Relaxed structures: RuCo3Si4

Shear strain was applied to RuCo3Si4 between [0001] and [1-100]. The strain is the decrease of the right angle between them, in hundredths of a radian. Indices refer to the conventional cell of the ordered crystal (R3). On the cubic axes of the simpler crystal in which Co and Ru aren't told apart, [0001] is of the type <111> and [1-100] is of the type <211>. Only the atoms relaxed in the strained cells.

RuCo3Si4 (R3), +1.5% shear strain between [0001] and [1-100], spin-polarized, relaxed in PBEsol (VASP):
8
Lattice="2.6126 1.8437 3.1596 2.5716 -3.6289 0 2.6126 1.8437 -3.1596" pbc="T T T"
Si 3.475 0.611 -2.199
Co 4.257 -1.661 -1.631
Co 4.291 2.282 -0.652
Ru 2.809 0.022 0.004
Si 5.174 0.044 -0.001
Si 3.444 -2.178 0.594
Si 3.476 1.643 1.608
Co 4.26 -0.529 2.278

RuCo3Si4 (R3), +3% shear strain between [0001] and [1-100], spin-polarized, relaxed in PBEsol (VASP):
8
Lattice="2.6263 1.8632 3.1596 2.5442 -3.6094 0 2.6263 1.8632 -3.1596" pbc="T T T"
Si 3.485 0.637 -2.196
Co 4.244 -1.63 -1.636
Co 4.313 2.31 -0.653
Ru 2.81 0.044 0.007
Si 5.174 0.087 -0.002
Si 3.423 -2.155 0.594
Si 3.487 1.67 1.607
Co 4.252 -0.496 2.278

RuCo3Si4 (R3), +4.5% shear strain between [0001] and [1-100], spin-polarized, relaxed in PBEsol (VASP):
8
Lattice="2.64 1.8826 3.1596 2.5169 -3.5899 0 2.64 1.8826 -3.1596" pbc="T T T"
Si 3.495 0.663 -2.193
Co 4.231 -1.599 -1.641
Co 4.334 2.339 -0.653
Ru 2.81 0.065 0.01
Si 5.174 0.131 -0.002
Si 3.401 -2.132 0.595
Si 3.499 1.697 1.606
Co 4.243 -0.463 2.278
